Relaxed structures from a DFT study of C on Mg's site in MgO (Fm-3m)

They can include metastable forms and reference structures, such as a clean host or a free molecule. Learned potentials proposed many of the starting structures, and made any amorphous part.

A periodic cell (CMg38O39, charge -3, atomic moments summing to 0.6 μB), relaxed in r2SCAN:
78
Lattice="-6.306 4.204 6.306 -6.306 -6.306 4.204 6.306 4.204 6.306" pbc="T T T"
Mg -2.273 -0.001 2.011
O -2.14 -2.136 2.063
O -0.505 -0.008 2.537
Mg -4.339 -4.366 4.235
O -4.179 -2.08 4.176
Mg -2.09 -2.073 4.163
Mg -4.209 0.028 4.243
O -4.195 2.118 4.178
Mg -2.084 2.076 4.188
O 0.048 2.11 4.204
Mg 2.141 2.108 4.155
O -2.2 0.013 4.307
Mg 0.016 0.001 4.314
Mg -6.284 -4.309 6.191
O -6.332 1.856 6.212
O -4.055 -4.125 6.307
O -6.27 -2.116 6.278
Mg -4.147 -2.109 6.268
O -2.052 -2.087 6.284
Mg -6.283 -0.058 6.296
O -4.198 -0.029 6.32
Mg -2.12 0.012 6.315
O 0.043 0.011 6.304
O -2.011 2.091 6.293
Mg 0.043 2.097 6.293
O 2.115 2.078 6.273
Mg -4.349 2.283 6.347
C -5.863 4.207 7.719
O -8.321 -2.114 8.326
Mg -6.266 -2.127 8.343
O 0.035 2.137 8.346
Mg -6.287 2.207 8.297
Mg -3.983 4.209 8.307
O -4.192 -2.099 8.37
Mg 0.027 -0.07 8.432
Mg -8.393 -0.004 8.397
O -6.28 -0.012 8.395
Mg -4.171 -0.001 8.382
O -2.064 -0.024 8.383
O -4.057 2.025 8.409
Mg -2.034 2.074 8.381
Mg 2.102 2.063 8.403
O -1.995 4.218 8.393
Mg 0.037 4.223 8.392
O 2.062 4.212 8.4
Mg -2.008 -2.104 8.453
O -10.165 -2.095 10.365
Mg -8.276 -2.099 10.435
O -0.022 0.237 10.4
O -6.259 -2.091 10.468
Mg -4.225 -2.104 10.455
O -2.271 -2.106 10.482
Mg -2.014 -0.067 10.481
O -8.318 0.032 10.479
Mg -6.27 0.038 10.461
O -4.199 0.01 10.488
O -6.257 2.1 10.511
Mg -4.162 2.11 10.452
O -2.085 2.14 10.487
Mg 0.03 2.152 10.473
O -4.165 4.218 10.48
Mg -2.057 4.222 10.503
O 0.024 4.188 10.465
O -2.069 6.311 10.488
Mg 0.024 6.364 10.545
Mg -8.343 0.041 12.568
O -6.272 0 12.575
Mg -4.203 0.027 12.585
O -2.139 0.022 12.571
Mg -6.274 2.106 12.581
O -4.167 2.106 12.565
Mg -2.073 2.081 12.572
Mg -4.157 4.197 12.602
O -2.1 4.169 12.588
Mg -2.015 6.366 12.594
O -6.268 2.094 14.558
Mg -4.205 2.103 14.719
O -4.188 4.191 14.686

A periodic cell (CMg79O80, charge +2), relaxed in r2SCAN:
160
Lattice="-4.204 8.408 8.408 -8.408 8.408 -4.204 -4.204 -8.408 8.408" pbc="T T T"
O -8.503 8.501 -2.523
Mg -8.41 6.196 -2.171
O -4.196 4.199 -2.083
O -6.341 6.334 -2.106
O -8.426 6.356 -0.051
O -4.209 2.067 0.008
Mg -2.25 2.251 -0.029
Mg -8.42 4.196 0.002
O -6.318 4.21 -0.006
Mg -4.249 4.244 -0.006
Mg -10.507 6.282 0.012
Mg -6.327 6.318 -0.02
O -10.479 8.413 0.004
Mg -8.408 8.4 0.171
C -0.553 0.55 0.552
O -4.207 0.004 2.064
O -10.546 2.098 2.139
Mg -8.411 2.092 2.102
O -6.306 2.104 2.094
Mg -4.238 2.119 2.113
O -2.068 2.066 2.063
Mg -10.518 4.183 2.115
O -8.421 4.208 2.103
Mg -6.316 4.209 2.101
O -4.2 4.194 2.08
O -10.513 6.301 2.11
Mg -8.412 6.289 2.125
O -6.323 6.309 2.084
Mg -10.521 8.411 2.138
O -8.417 8.402 2.144
Mg -6.301 8.406 2.11
O -10.505 10.502 2.103
Mg -8.413 10.524 2.134
Mg -10.523 12.623 2.118
Mg -2.249 -0.032 2.248
O -2.112 -4.204 4.211
Mg -6.306 -2.111 4.199
O -4.192 -2.099 4.202
O -10.372 0.008 4.216
Mg -8.368 -0.018 4.191
O -6.289 -0.005 4.197
Mg -4.236 0 4.234
Mg -10.405 2.032 4.204
O -8.377 2.119 4.211
Mg -6.303 2.109 4.203
O -4.193 2.088 4.186
Mg -2.12 2.12 4.237
O -10.56 4.157 4.218
Mg -8.398 4.203 4.209
O -6.304 4.211 4.202
Mg -4.207 4.217 4.212
Mg -12.605 4.378 4.197
O -12.606 6.349 4.204
Mg -10.495 6.324 4.214
O -8.411 6.301 4.221
Mg -6.294 6.3 4.2
O -4.21 6.289 4.181
O -10.497 8.409 4.22
Mg -8.4 8.408 4.22
O -6.318 8.409 4.176
O -12.608 10.495 4.202
Mg -10.509 10.512 4.21
O -8.398 10.508 4.219
Mg -12.595 12.563 4.186
O -10.494 12.595 4.212
Mg -10.408 -0.003 6.236
Mg -6.234 8.403 6.206
Mg -6.3 -4.193 6.287
Mg -8.404 -2.103 6.289
O -6.292 -2.108 6.308
Mg -4.203 -2.086 6.298
O -8.377 0.003 6.316
Mg -6.302 0.003 6.309
O -4.195 0.002 6.301
O -10.557 2.092 6.291
Mg -8.378 2.106 6.31
O -6.297 2.099 6.3
Mg -4.205 2.106 6.307
O -12.621 4.211 6.269
Mg -10.491 4.22 6.303
O -8.41 4.207 6.309
Mg -6.29 4.197 6.303
O -4.204 4.188 6.288
Mg -12.62 6.341 6.321
O -10.504 6.312 6.311
Mg -8.386 6.312 6.32
O -6.3 6.334 6.338
O -12.615 8.41 6.306
Mg -10.535 8.413 6.3
Mg -12.619 10.5 6.308
O -10.503 10.5 6.316
Mg -8.419 10.507 6.292
O -12.621 12.577 6.323
Mg -10.513 12.603 6.292
O -4.209 -4.253 6.357
Mg -4.195 6.356 6.36
O -8.354 8.414 6.362
Mg -12.585 2.252 6.451
O -10.573 0.009 8.349
O -6.272 -4.198 8.414
O -8.42 -2.098 8.395
Mg -6.321 -2.068 8.404
Mg -8.408 0.002 8.4
O -6.309 0.001 8.404
Mg -4.209 0.015 8.412
O -12.625 2.068 8.41
Mg -10.498 2.098 8.416
O -8.425 2.097 8.396
Mg -6.307 2.092 8.407
O -14.705 4.194 8.394
Mg -12.621 4.243 8.447
O -10.52 4.203 8.396
Mg -8.407 4.196 8.405
O -6.323 4.169 8.412
Mg -6.237 6.196 8.405
O -4.215 6.161 8.42
O -12.62 6.301 8.404
Mg -10.535 6.297 8.409
O -8.36 6.355 8.416
Mg -12.643 8.41 8.421
O -10.553 8.404 8.405
Mg -8.581 8.4 8.399
O -12.626 10.514 8.419
Mg -10.548 10.521 8.405
O -4.298 -6.731 8.501
O -5.884 8.498 8.501
Mg -6.325 -4.167 10.524
Mg -8.418 -2.1 10.503
O -6.308 -2.102 10.498
O -8.425 -0.004 10.483
Mg -6.31 0.003 10.506
O -10.522 2.1 10.497
Mg -8.409 2.099 10.498
O -6.314 2.094 10.507
O -12.612 4.2 10.509
Mg -10.513 4.206 10.511
O -8.409 4.211 10.499
Mg -6.313 4.168 10.513
O -14.717 6.303 10.512
Mg -12.629 6.315 10.523
O -10.505 6.306 10.501
Mg -8.421 6.284 10.504
O -6.297 6.346 10.495
O -12.606 8.409 10.504
Mg -10.542 8.407 10.514
Mg -14.77 8.398 10.565
Mg -6.323 -2.087 12.623
Mg -8.39 -0.021 12.568
O -6.304 0.001 12.597
Mg -10.514 2.106 12.588
O -8.418 2.114 12.579
Mg -6.308 2.085 12.606
Mg -12.621 4.216 12.614
O -10.501 4.196 12.617
Mg -8.408 4.197 12.603
O -12.594 6.291 12.617
Mg -14.769 6.356 12.606
O -8.419 0.008 14.575
Mg -8.406 2.031 14.61
O -10.494 2.088 14.762

A periodic cell (CMg79O80), relaxed in r2SCAN:
160
Lattice="-4.204 8.408 8.408 -8.408 8.408 -4.204 -4.204 -8.408 8.408" pbc="T T T"
C -8.416 8.398 -3.712
O -8.413 8.402 -2.446
O -4.202 4.203 -2.098
Mg -8.408 6.154 -2.125
O -6.325 6.323 -2.102
O -4.22 2.113 0.008
Mg -2.074 2.079 0.002
O -10.504 4.207 -0.003
Mg -8.413 4.179 0.011
O -6.314 4.212 -0.004
Mg -4.202 4.201 -0.002
O -8.41 6.342 -0.045
Mg -6.307 6.305 -0.011
O -10.476 8.409 -0.046
Mg -8.411 8.409 0.124
O -4.252 0.001 2.12
Mg -2.252 0.001 2.077
O -10.514 2.102 2.115
Mg -8.419 2.094 2.114
O -6.314 2.11 2.105
Mg -4.223 2.117 2.096
O -2.083 2.085 2.104
Mg -10.519 4.197 2.109
O -8.411 4.213 2.096
Mg -6.309 4.209 2.104
O -4.206 4.204 2.099
O -10.5 6.316 2.092
Mg -8.407 6.296 2.12
O -6.316 6.313 2.086
Mg -10.516 8.409 2.116
O -8.411 8.409 2.117
O -10.501 10.502 2.092
Mg -8.407 10.522 2.12
Mg -10.519 12.621 2.108
Mg -6.303 -2.112 4.205
O -4.197 -2.098 4.196
Mg -2.103 -2.107 4.196
O -10.372 0 4.246
Mg -8.364 0.001 4.194
O -6.302 0.001 4.211
Mg -4.223 0.001 4.208
Mg -10.538 2.078 4.204
O -8.395 2.116 4.213
Mg -6.303 2.114 4.205
O -4.197 2.1 4.196
Mg -2.103 2.108 4.195
O -12.612 2.247 4.244
O -10.498 4.224 4.21
Mg -8.406 4.206 4.207
O -6.305 4.212 4.205
Mg -4.203 4.218 4.213
O -12.605 6.322 4.201
Mg -10.498 6.313 4.209
O -8.4 6.307 4.209
Mg -6.293 6.317 4.217
O -4.204 6.292 4.182
Mg -12.607 8.409 4.206
O -10.505 8.409 4.203
Mg -8.393 8.409 4.225
O -6.319 8.409 4.186
O -12.605 10.497 4.201
Mg -10.498 10.504 4.21
O -8.4 10.51 4.209
O -10.499 12.595 4.21
O -12.612 14.577 4.247
Mg -6.293 -4.213 6.313
O -4.199 -4.19 6.3
Mg -8.388 -2.117 6.301
O -6.295 -2.103 6.306
Mg -4.199 -2.102 6.298
Mg -10.363 0 6.28
O -8.361 0.001 6.325
Mg -6.292 0.001 6.311
O -4.192 0.001 6.296
O -10.53 2.085 6.305
Mg -8.388 2.118 6.301
O -6.295 2.105 6.306
Mg -4.199 2.104 6.298
Mg -12.612 2.255 6.278
Mg -10.497 4.227 6.301
O -8.406 4.206 6.31
Mg -6.293 4.215 6.313
O -4.199 4.194 6.302
O -12.612 4.257 6.325
Mg -12.613 6.325 6.316
O -10.507 6.315 6.311
Mg -8.397 6.318 6.316
O -6.3 6.31 6.323
O -12.606 8.409 6.305
Mg -10.51 8.409 6.307
O -8.413 8.409 6.307
Mg -12.613 10.493 6.316
O -10.507 10.503 6.311
Mg -8.396 10.5 6.316
O -12.612 12.561 6.324
Mg -10.496 12.59 6.301
Mg -4.202 6.372 6.354
Mg -6.237 8.409 6.357
O -6.316 -4.186 8.415
Mg -4.202 -4.153 8.394
O -8.416 -2.095 8.402
Mg -6.306 -2.096 8.406
O -10.551 0 8.361
Mg -8.39 0.001 8.414
O -6.296 0.001 8.41
O -12.614 2.067 8.362
Mg -10.512 2.104 8.396
O -8.416 2.097 8.401
Mg -6.306 2.098 8.406
O -14.708 4.202 8.405
Mg -12.617 4.229 8.418
O -10.519 4.197 8.404
Mg -8.406 4.208 8.406
O -6.314 4.189 8.415
Mg -4.202 4.156 8.395
O -12.617 6.312 8.419
Mg -10.519 6.305 8.412
O -8.424 6.296 8.416
Mg -6.282 6.33 8.411
O -14.701 8.409 8.389
Mg -12.626 8.409 8.423
O -10.521 8.409 8.411
Mg -8.454 8.409 8.396
O -12.617 10.505 8.419
Mg -10.519 10.512 8.412
O -6.441 8.408 8.451
Mg -6.319 -4.18 10.507
Mg -8.412 -2.104 10.508
O -6.31 -2.093 10.505
Mg -10.505 0.001 10.523
O -8.417 0.001 10.491
Mg -6.3 0.001 10.512
O -10.521 2.096 10.494
Mg -8.412 2.105 10.508
O -6.31 2.095 10.505
O -12.615 4.197 10.504
Mg -10.513 4.2 10.512
O -8.411 4.205 10.507
Mg -6.319 4.182 10.507
O -14.718 6.308 10.523
Mg -12.623 6.315 10.522
O -10.518 6.299 10.514
Mg -8.428 6.292 10.504
O -6.288 6.323 10.513
O -12.607 8.409 10.513
Mg -10.525 8.409 10.511
Mg -14.779 8.409 10.561
Mg -6.318 -2.087 12.621
Mg -8.406 0.001 12.586
Mg -10.497 2.092 12.625
O -8.408 2.117 12.589
Mg -6.318 2.089 12.621
Mg -12.61 4.203 12.616
O -10.509 4.198 12.613
Mg -8.407 4.191 12.621
Mg -14.739 6.332 12.612
O -12.599 6.293 12.621
O -8.406 0.001 14.554
O -10.504 2.099 14.731
Mg -8.406 2.038 14.764

A periodic cell (CMg79O80, charge -2, atomic moments summing to 1.2 μB), relaxed in r2SCAN:
160
Lattice="-4.204 8.408 8.408 -8.408 8.408 -4.204 -4.204 -8.408 8.408" pbc="T T T"
C -8.644 8.19 -2.73
Mg -8.446 6.168 -2.202
O -4.199 4.194 -2.097
O -6.296 6.298 -2.099
O -7.993 8.796 -1.706
Mg -2.019 1.998 0.008
O -4.244 2.119 0.002
Mg -8.416 4.197 0.004
O -6.315 4.208 -0.001
Mg -4.196 4.191 -0.002
O -8.413 6.312 -0.013
Mg -6.312 6.323 -0.015
Mg -10.489 10.504 -0.015
Mg -8.393 8.421 0.121
Mg -2.247 -0.04 1.997
O -4.261 -0.008 2.111
O -10.506 2.102 2.11
Mg -8.419 2.092 2.12
O -6.309 2.106 2.101
Mg -4.208 2.108 2.085
O -2.107 2.109 2.104
Mg -10.519 4.194 2.112
O -8.408 4.204 2.098
Mg -6.307 4.207 2.102
O -4.208 4.204 2.102
O -10.506 6.312 2.093
Mg -8.406 6.292 2.11
O -6.309 6.299 2.106
Mg -10.52 8.405 2.103
O -8.414 8.404 2.129
O -10.511 10.496 2.107
Mg -8.405 10.534 2.126
Mg -10.523 12.619 2.119
Mg -6.305 -2.117 4.21
O -4.213 -2.105 4.203
Mg -2.1 -2.105 4.174
O -10.322 0.011 4.215
Mg -8.363 0.001 4.191
O -6.296 -0.003 4.209
Mg -4.206 -0.007 4.194
O -2.096 -0.006 4.187
Mg -10.56 2.049 4.219
O -8.369 2.122 4.203
Mg -6.299 2.111 4.2
O -4.201 2.088 4.189
O -12.596 2.287 4.21
O -10.487 4.243 4.199
Mg -8.406 4.201 4.208
O -6.3 4.205 4.201
Mg -4.198 4.205 4.209
Mg -10.498 6.309 4.203
O -8.402 6.305 4.202
Mg -6.294 6.309 4.218
O -4.202 6.288 4.192
O -10.52 8.403 4.194
Mg -8.399 8.405 4.216
O -6.315 8.404 4.197
Mg -10.499 10.5 4.208
O -8.402 10.507 4.212
O -10.492 12.569 4.212
Mg -10.369 0.011 6.249
Mg -12.596 2.226 6.247
Mg -6.292 -4.225 6.326
O -4.2 -4.179 6.291
Mg -8.399 -2.118 6.302
O -6.297 -2.105 6.311
Mg -4.199 -2.105 6.293
O -8.354 -0.002 6.33
Mg -6.3 -0.005 6.311
O -4.206 -0.006 6.299
Mg -8.384 2.129 6.3
O -6.293 2.093 6.303
Mg -4.197 2.091 6.286
O -10.42 2.186 6.299
O -4.201 4.15 6.268
Mg -10.483 4.222 6.299
O -8.383 4.225 6.304
Mg -6.289 4.218 6.32
O -12.61 4.253 6.327
Mg -12.616 6.311 6.318
O -10.518 6.311 6.305
Mg -8.392 6.316 6.321
O -6.306 6.301 6.298
O -12.612 8.403 6.307
Mg -10.52 8.404 6.295
O -8.458 8.405 6.266
Mg -12.618 10.493 6.32
O -10.52 10.501 6.309
Mg -8.396 10.493 6.323
O -12.618 12.553 6.323
Mg -10.503 12.604 6.296
Mg -4.206 6.354 6.364
Mg -6.25 8.401 6.362
O -4.208 6.043 8.344
O -6.57 8.4 8.338
O -6.317 -4.182 8.414
Mg -4.2 -4.161 8.391
O -8.403 -2.109 8.413
Mg -6.312 -2.105 8.409
O -4.203 -2.088 8.406
Mg -8.396 -0.001 8.43
O -6.297 -0.006 8.418
Mg -4.205 -0.006 8.407
Mg -10.515 2.093 8.395
O -8.4 2.099 8.418
Mg -6.316 2.092 8.408
O -4.205 2.071 8.407
Mg -4.207 4.122 8.376
Mg -12.615 4.214 8.432
O -10.511 4.206 8.417
Mg -8.4 4.209 8.406
O -6.326 4.154 8.408
O -12.617 6.307 8.421
Mg -10.523 6.291 8.412
O -8.456 6.281 8.407
Mg -6.224 6.384 8.412
O -14.697 8.404 8.405
Mg -12.626 8.404 8.43
O -10.536 8.403 8.403
Mg -8.488 8.4 8.37
O -12.615 10.505 8.419
Mg -10.521 10.517 8.41
O -14.714 12.6 8.415
O -10.434 -0.005 8.495
O -12.615 2.169 8.489
Mg -6.313 -4.2 10.503
Mg -8.41 -2.108 10.515
O -6.306 -2.1 10.511
Mg -10.488 0 10.534
O -8.387 -0.006 10.529
Mg -6.302 -0.004 10.526
O -10.51 2.101 10.527
Mg -8.416 2.098 10.519
O -6.308 2.086 10.515
O -12.617 4.219 10.533
Mg -10.518 4.192 10.519
O -8.433 4.178 10.518
Mg -6.335 4.174 10.499
O -6.391 6.216 10.513
O -14.714 6.305 10.515
Mg -12.63 6.313 10.54
O -10.521 6.297 10.518
Mg -8.434 6.271 10.495
O -12.587 8.405 10.501
Mg -10.52 8.404 10.511
Mg -14.776 8.407 10.595
O -6.307 -4.199 12.614
Mg -6.317 -2.096 12.63
Mg -8.4 -0.004 12.614
Mg -10.495 2.092 12.633
O -8.403 2.108 12.609
Mg -6.317 2.087 12.633
Mg -12.621 4.212 12.624
O -10.511 4.196 12.624
Mg -8.408 4.188 12.626
O -12.588 6.292 12.628
Mg -14.812 6.382 12.623
O -8.405 -0.005 14.589
O -10.506 2.099 14.718
Mg -8.403 2.034 14.795

A periodic cell (CMg79O80, charge -3, atomic moments summing to 0.6 μB), relaxed in r2SCAN:
160
Lattice="-4.204 8.408 8.408 -8.408 8.408 -4.204 -4.204 -8.408 8.408" pbc="T T T"
Mg -8.411 6.213 -2.198
C -8.574 8.244 -2.216
O -6.217 6.221 -2.099
Mg -2.049 2.009 -0.005
O -4.242 2.117 -0.011
Mg -8.415 4.201 0.01
O -6.306 4.192 0.003
Mg -4.194 4.194 0
Mg -6.308 6.304 0.004
Mg -8.433 8.387 0.03
O -8.407 6.256 0.058
Mg -2.194 -0.002 2.002
O -4.25 0 2.11
O -10.502 2.106 2.113
Mg -8.416 2.095 2.122
O -6.302 2.105 2.097
Mg -4.217 2.118 2.087
O -2.186 2.192 2.101
Mg -10.517 4.2 2.111
O -8.407 4.192 2.11
Mg -6.311 4.209 2.108
O -4.226 4.221 2.105
O -10.518 6.314 2.101
Mg -8.408 6.295 2.112
O -6.306 6.283 2.135
Mg -10.518 8.411 2.104
O -8.422 8.4 2.119
Mg -6.3 8.406 2.12
O -10.539 10.508 2.134
Mg -8.411 10.523 2.12
Mg -10.522 12.618 2.113
Mg -6.297 -2.124 4.197
O -4.212 -2.108 4.195
Mg -2.088 -2.093 4.169
O -10.318 -0.011 4.184
Mg -8.353 0.002 4.189
O -6.288 -0.008 4.204
Mg -4.205 -0.004 4.199
O -8.339 2.116 4.181
Mg -6.293 2.112 4.2
O -4.214 2.101 4.199
Mg -2.103 2.104 4.207
Mg -8.411 4.2 4.215
O -6.296 4.208 4.205
Mg -4.205 4.215 4.215
O -2.126 4.234 4.211
O -10.495 4.268 4.177
Mg -10.501 6.314 4.198
O -8.404 6.318 4.202
Mg -6.296 6.312 4.22
O -4.204 6.298 4.194
O -10.524 8.406 4.201
Mg -8.398 8.409 4.209
O -6.316 8.407 4.195
Mg -10.508 10.504 4.208
O -8.409 10.507 4.209
O -10.493 12.571 4.205
O -2.157 0.001 4.259
Mg -10.567 2.043 4.257
Mg -10.387 -0.146 6.175
Mg -12.76 2.215 6.173
O -10.282 2.326 6.229
Mg -6.286 -4.226 6.314
O -4.202 -4.18 6.283
Mg -8.373 -2.143 6.298
O -6.291 -2.108 6.306
Mg -4.198 -2.106 6.288
O -8.351 -0.028 6.32
Mg -6.299 -0.008 6.308
O -4.219 -0.008 6.316
Mg -8.362 2.128 6.289
O -6.291 2.093 6.307
Mg -4.207 2.094 6.295
Mg -10.485 4.249 6.288
Mg -6.287 4.229 6.319
O -4.206 4.161 6.281
O -12.636 4.255 6.315
O -8.344 4.268 6.302
Mg -12.62 6.308 6.316
O -10.52 6.325 6.303
Mg -8.383 6.324 6.317
O -6.294 6.317 6.302
O -12.615 8.405 6.31
Mg -10.52 8.406 6.298
O -8.454 8.408 6.272
Mg -12.619 10.502 6.317
O -10.518 10.499 6.308
Mg -8.394 10.492 6.312
O -12.612 12.56 6.324
Mg -10.495 12.594 6.296
O -8.385 12.58 6.307
Mg -4.203 6.366 6.365
Mg -6.241 8.405 6.361
O -11.862 0.744 6.813
Mg -10.604 2.008 8.246
O -6.528 8.4 8.35
O -4.211 -6.118 8.385
O -6.32 -4.177 8.4
Mg -4.198 -4.153 8.387
O -8.382 -2.123 8.413
Mg -6.31 -2.108 8.41
O -4.209 -2.08 8.406
Mg -8.402 -0.006 8.425
O -6.299 -0.009 8.417
Mg -4.21 -0.003 8.409
O -8.394 2.089 8.408
Mg -6.321 2.094 8.412
O -4.213 2.077 8.414
Mg -4.211 4.143 8.389
Mg -12.624 4.214 8.426
O -10.523 4.215 8.406
Mg -8.419 4.195 8.393
O -6.324 4.157 8.405
O -4.209 6.082 8.354
O -12.619 6.315 8.416
Mg -10.521 6.291 8.412
O -8.454 6.289 8.4
Mg -6.228 6.38 8.419
O -14.69 8.409 8.404
Mg -12.623 8.407 8.43
O -10.529 8.406 8.4
Mg -8.467 8.4 8.382
O -12.615 10.505 8.416
Mg -10.519 10.515 8.411
O -10.393 -0.086 8.553
O -12.699 2.219 8.551
Mg -6.339 -4.169 10.505
Mg -8.419 -2.099 10.513
O -6.308 -2.087 10.516
O -8.377 -0.005 10.542
Mg -6.309 0.001 10.524
O -10.518 2.094 10.526
Mg -8.436 2.095 10.491
O -6.305 2.09 10.516
O -12.618 4.232 10.543
Mg -10.52 4.173 10.49
O -8.431 4.18 10.508
Mg -6.328 4.185 10.493
O -6.384 6.225 10.499
O -14.711 6.308 10.517
Mg -12.621 6.311 10.533
O -10.513 6.299 10.511
Mg -8.421 6.279 10.487
O -12.579 8.405 10.496
Mg -10.51 8.404 10.506
Mg -14.776 8.414 10.586
Mg -6.322 -2.09 12.635
Mg -8.4 0.002 12.609
Mg -10.498 2.091 12.621
O -8.407 2.111 12.599
Mg -6.322 2.092 12.629
Mg -12.613 4.211 12.617
O -10.506 4.191 12.613
Mg -8.406 4.189 12.613
O -6.309 4.189 12.614
O -12.572 6.288 12.615
Mg -14.802 6.353 12.611
O -8.402 0 14.584
O -10.506 2.099 14.712
Mg -8.397 2.036 14.784

A periodic cell (CMg79O80, charge -1, atomic moments summing to 0.6 μB), relaxed in r2SCAN:
160
Lattice="-4.204 8.408 8.408 -8.408 8.408 -4.204 -4.204 -8.408 8.408" pbc="T T T"
O -6.316 6.306 -2.113
Mg -8.409 6.324 -1.969
O -8.411 8.369 -1.939
Mg -2.055 2.039 0
O -4.253 2.133 -0.006
O -10.508 4.204 0
Mg -8.416 4.195 0.021
O -6.319 4.217 -0.004
Mg -4.2 4.193 -0.003
O -8.414 6.284 0.047
Mg -6.298 6.315 0.011
Mg -8.412 8.417 0.044
Mg -10.501 10.498 -0.01
Mg -2.063 0.002 2.028
Mg -6.307 0.002 2.104
O -4.239 -0.005 2.123
O -10.51 2.095 2.102
Mg -8.415 2.091 2.122
O -6.307 2.108 2.103
Mg -4.198 2.091 2.084
O -2.102 2.095 2.104
Mg -10.521 4.189 2.119
O -8.408 4.198 2.109
Mg -6.306 4.202 2.103
O -4.204 4.198 2.097
O -10.512 6.305 2.11
Mg -8.412 6.296 2.116
O -6.306 6.302 2.103
Mg -10.517 8.407 2.107
O -8.414 8.406 2.114
Mg -6.306 8.408 2.103
O -10.514 10.515 2.109
Mg -8.406 10.514 2.107
Mg -10.506 12.618 2.107
Mg -6.291 -2.117 4.209
O -4.202 -2.108 4.203
Mg -2.116 -2.097 4.218
O -10.247 0.023 4.207
Mg -8.324 0.021 4.211
O -6.285 0.001 4.215
Mg -4.196 0.001 4.195
O -2.118 -0.007 4.224
Mg -10.559 2.036 4.206
O -8.362 2.13 4.212
Mg -6.294 2.117 4.206
O -4.201 2.109 4.205
O -10.495 4.215 4.208
Mg -8.412 4.193 4.21
O -6.294 4.217 4.211
Mg -4.196 4.194 4.185
O -2.104 4.204 4.206
Mg -10.51 6.299 4.206
O -8.405 6.302 4.207
Mg -6.313 6.315 4.197
O -4.198 6.284 4.159
O -10.517 8.406 4.199
Mg -8.402 8.409 4.214
O -6.316 8.401 4.188
Mg -10.498 10.504 4.207
O -8.407 10.513 4.205
Mg -12.611 12.53 4.205
O -10.511 12.619 4.204
O -12.592 14.588 4.204
Mg -10.553 0 6.236
Mg -12.613 2.032 6.237
Mg -4.2 6.323 6.175
O -8.408 -4.202 6.303
Mg -6.292 -4.22 6.317
O -4.2 -4.194 6.294
Mg -8.392 -2.096 6.313
O -6.295 -2.105 6.31
Mg -4.202 -2.11 6.308
O -8.37 -0.005 6.334
Mg -6.296 -0.001 6.318
O -4.206 -0.002 6.31
O -10.51 2.094 6.308
Mg -8.412 2.092 6.298
O -6.292 2.11 6.314
Mg -4.199 2.095 6.296
O -12.615 4.214 6.32
Mg -10.524 4.188 6.297
O -8.408 4.206 6.311
Mg -6.308 4.213 6.316
O -4.201 4.219 6.313
Mg -12.614 6.298 6.307
O -10.521 6.303 6.304
Mg -8.424 6.313 6.302
O -6.294 6.306 6.322
O -12.611 8.407 6.304
Mg -10.521 8.407 6.295
O -8.447 8.404 6.28
Mg -12.617 10.504 6.318
O -10.525 10.517 6.3
Mg -8.404 10.5 6.317
O -12.613 12.628 6.301
Mg -10.507 12.62 6.299
Mg -6.263 8.41 6.38
O -4.204 -6.181 8.409
O -6.321 -4.193 8.406
Mg -4.204 -4.2 8.409
O -8.41 -2.106 8.408
Mg -6.306 -2.109 8.408
O -4.204 -2.1 8.409
O -10.499 -0.007 8.426
Mg -8.414 0.001 8.401
O -6.299 -0.001 8.415
Mg -4.204 -0.006 8.409
O -12.617 2.105 8.426
Mg -10.523 2.088 8.397
O -8.408 2.106 8.409
Mg -6.318 2.096 8.407
O -4.204 2.093 8.409
Mg -12.615 4.187 8.399
O -10.517 4.192 8.409
Mg -8.42 4.2 8.404
O -6.301 4.215 8.41
Mg -14.7 6.311 8.396
O -12.613 6.3 8.411
Mg -10.525 6.291 8.405
O -8.455 6.284 8.407
Mg -6.407 6.385 8.409
C -4.217 7.531 8.408
O -14.698 8.402 8.39
Mg -12.62 8.409 8.419
O -10.533 8.409 8.4
Mg -8.497 8.431 8.404
O -6.578 8.44 8.407
O -12.616 10.517 8.409
Mg -10.523 10.526 8.409
Mg -6.296 -4.219 10.496
Mg -8.403 -2.112 10.498
O -6.304 -2.103 10.504
O -8.401 -0.001 10.5
Mg -6.299 -0.001 10.507
O -10.51 2.101 10.511
Mg -8.409 2.107 10.507
O -6.302 2.107 10.504
O -12.613 4.206 10.514
Mg -10.51 4.197 10.511
O -8.406 4.207 10.508
Mg -6.309 4.211 10.507
O -14.722 6.304 10.523
Mg -12.6 6.313 10.508
O -10.51 6.298 10.511
Mg -8.42 6.313 10.513
O -6.295 6.305 10.497
O -12.578 8.403 10.492
Mg -14.753 8.409 10.585
Mg -8.404 0.009 12.57
Mg -10.497 2.088 12.626
O -8.402 2.105 12.597
Mg -6.315 2.09 12.624
Mg -12.598 4.198 12.618
O -10.502 4.192 12.613
Mg -8.404 4.187 12.623
O -12.565 6.283 12.616
Mg -14.611 6.377 12.614
O -8.405 -0.039 14.554
O -10.51 2.094 14.714
Mg -8.407 2.033 14.785
